Relaxed structures: Ge2Sn3SiN8

The amount of C in Ge2Sn3SiN8 was varied, by putting it in place of one N atom (site 3 of 8) in cells of 28 and 14 atoms. In each cell the atoms and the lattice relaxed.

Ge2Sn3SiN8 (Pm), relaxed in PBE (VASP):
{"group": "Pm", "cell": {"a": 8.447, "b": 3.245, "c": 8.499, "beta": 119.61}, "sites": [["Ge", "1a", 0.1818, 0, 0.4074], ["Ge", "1b", 0.4067, 0.5, 0.2417], ["N", "1a", 0.3303, 0, 0.3003], ["N", "1a", 0.3435, 0, 0.6565], ["N", "1a", 0.6801, 0, 0.9916], ["N", "1a", 0.9784, 0, 0.6823], ["N", "1b", 0.0435, 0.5, 0.3377], ["N", "1b", 0.3274, 0.5, 0.9972], ["N", "1b", 0.641, 0.5, 0.7019], ["N", "1b", 0.6551, 0.5, 0.3297], ["Si", "1a", 0.5799, 0, 0.7556], ["Sn", "1a", 0.2522, 0, 0.8385], ["Sn", "1b", 0.7598, 0.5, 0.1571], ["Sn", "1b", 0.8203, 0.5, 0.6025]]}

C substituting for N (site 3 of 8) in Ge2Sn3SiN8 (Pm), 6.25% C, spin-polarized, relaxed in r2SCAN (VASP):
28
Lattice="0 -6.4645 0 8.4525 0 -0.0025 4.2239 3.2323 7.2931" pbc="T T T"
N 5.984 -3.232 0.151
N 5.94 0 0.159
Sn 5.873 -4.846 1.304
Sn 5.873 -1.618 1.304
Sn 2.344 -4.846 1.77
Sn 2.344 -1.619 1.77
N 9.709 -3.232 2.318
N 9.727 0 2.319
N 4.248 -4.814 2.493
N 4.248 -1.651 2.493
N 7.431 -4.856 2.647
N 7.431 -1.609 2.647
Si 8.147 -3.232 3.076
Si 8.166 0 3.077
Ge 4.522 -1.654 4.31
Ge 4.522 1.654 4.31
N 8.287 -3.232 4.799
N 11.217 -1.635 4.827
N 8.346 0 4.799
N 11.217 1.635 4.827
N 5.329 -3.232 4.909
C 5.36 0 4.889
Sn 10.201 -3.232 5.45
Sn 10.261 0 5.439
Ge 6.862 -3.232 5.981
Ge 6.938 0 5.995
N 6.923 -1.624 7
N 6.923 1.624 7

C substituting for N (site 3 of 8) in Ge2Sn3SiN8 (Pm), 6.25% C, spin-polarized, relaxed in PBE (VASP):
28
Lattice="0 -6.5197 0 8.5113 0 0.0066 4.2611 3.2599 7.3614" pbc="T T T"
N 6.097 -3.26 0.164
N 6.042 0 0.167
Sn 5.926 -4.888 1.32
Sn 5.926 -1.632 1.32
Sn 2.354 -4.887 1.796
Sn 2.354 -1.632 1.796
N 9.758 -3.26 2.332
N 9.775 0 2.331
N 4.282 -4.853 2.513
N 4.282 -1.667 2.513
N 7.476 -4.897 2.7
N 7.476 -1.622 2.7
Si 8.2 -3.26 3.122
Si 8.218 0 3.125
Ge 4.56 -1.665 4.349
Ge 4.56 1.665 4.349
N 11.281 -1.648 4.843
N 11.281 1.648 4.843
N 8.349 -3.26 4.856
C 5.398 0 4.936
N 8.41 0 4.859
N 5.359 -3.26 4.967
Sn 10.28 -3.26 5.509
Sn 10.341 0 5.502
Ge 6.908 -3.26 6.047
Ge 6.98 0 6.057
N 6.981 -1.637 7.074
N 6.981 1.637 7.074

C substituting for N (site 3 of 8) in Ge2Sn3SiN8 (Pm), 12.5% C, spin-polarized, relaxed in r2SCAN (VASP):
14
Lattice="0 3.2499 0 4.2781 0 7.3317 8.4656 0 0.0523" pbc="T T T"
N 6.07 0 0.191
Sn 5.92 1.625 1.336
Sn 2.362 1.625 1.808
N 9.734 0 2.371
N 4.278 1.625 2.502
N 7.448 1.625 2.726
Si 8.185 0 3.149
Ge 4.533 1.625 4.327
N 11.213 1.625 4.843
N 8.353 0 4.871
C 5.359 0 4.953
Sn 10.266 0 5.516
Ge 6.942 0 6.068
N 7.009 1.625 7.081

C substituting for N (site 3 of 8) in Ge2Sn3SiN8 (Pm), 12.5% C, spin-polarized, relaxed in PBE (VASP):
14
Lattice="0 3.2773 0 4.3131 0 7.3938 8.5273 0 0.0572" pbc="T T T"
N 6.17 0 0.2
Sn 5.969 1.639 1.349
Sn 2.37 1.639 1.829
N 9.786 0 2.381
N 4.309 1.639 2.521
N 7.495 1.639 2.77
Si 8.24 0 3.19
Ge 4.573 1.639 4.364
N 8.419 0 4.923
N 11.285 1.639 4.86
C 5.398 0 4.992
Sn 10.348 0 5.571
Ge 6.985 0 6.121
N 7.062 1.639 7.145
